Relaxed structures: Sr2FeNiO6

One point defect at a time was put into Sr2FeNiO6: Ni-on-Fe antisite; Fe-on-Ni antisite. The perfect cell has 40 atoms. Its lattice was held, and the atoms relaxed.

A neutral Ni-on-Fe antisite in Sr2FeNiO6 (Fm-3m), 40-atom cell, spin-polarized, relaxed in r2SCAN:
{"group": "Pm-3m", "cell": {"a": 7.594}, "sites": [["Fe", "3d", 0, 0, 0.5], ["Ni", "1a", 0, 0, 0], ["Ni", "1b", 0.5, 0.5, 0.5], ["Ni", "3c", 0, 0.5, 0.5], ["O", "6e", 0, 0, 0.2533], ["O", "6f", 0.25, 0.5, 0.5], ["O", "12h", 0, 0.2478, 0.5], ["Sr", "8g", 0.2517, 0.2517, 0.2517]]}

A neutral Ni-on-Fe antisite in Sr2FeNiO6 (Fm-3m), 40-atom cell, spin-polarized, relaxed in PBEsol:
{"group": "Pm-3m", "cell": {"a": 7.544}, "sites": [["Fe", "3d", 0, 0, 0.5], ["Ni", "1a", 0, 0, 0], ["Ni", "1b", 0.5, 0.5, 0.5], ["Ni", "3c", 0, 0.5, 0.5], ["O", "6e", 0, 0, 0.2525], ["O", "6f", 0.2494, 0.5, 0.5], ["O", "12h", 0, 0.2474, 0.5], ["Sr", "8g", 0.2512, 0.2512, 0.2512]]}

A neutral Fe-on-Ni antisite in Sr2FeNiO6 (Fm-3m), 40-atom cell, spin-polarized, relaxed in r2SCAN:
{"group": "Pm-3m", "cell": {"a": 7.594}, "sites": [["Fe", "1a", 0, 0, 0], ["Fe", "1b", 0.5, 0.5, 0.5], ["Fe", "3d", 0, 0, 0.5], ["Ni", "3c", 0, 0.5, 0.5], ["O", "6e", 0, 0, 0.247], ["O", "6f", 0.2534, 0.5, 0.5], ["O", "12h", 0, 0.2452, 0.5], ["Sr", "8g", 0.252, 0.252, 0.252]]}

A neutral Fe-on-Ni antisite in Sr2FeNiO6 (Fm-3m), 40-atom cell, spin-polarized, relaxed in PBEsol:
{"group": "Pm-3m", "cell": {"a": 7.544}, "sites": [["Fe", "1a", 0, 0, 0], ["Fe", "1b", 0.5, 0.5, 0.5], ["Fe", "3d", 0, 0, 0.5], ["Ni", "3c", 0, 0.5, 0.5], ["O", "6e", 0, 0, 0.2475], ["O", "6f", 0.2525, 0.5, 0.5], ["O", "12h", 0, 0.2461, 0.5], ["Sr", "8g", 0.2521, 0.2521, 0.2521]]}
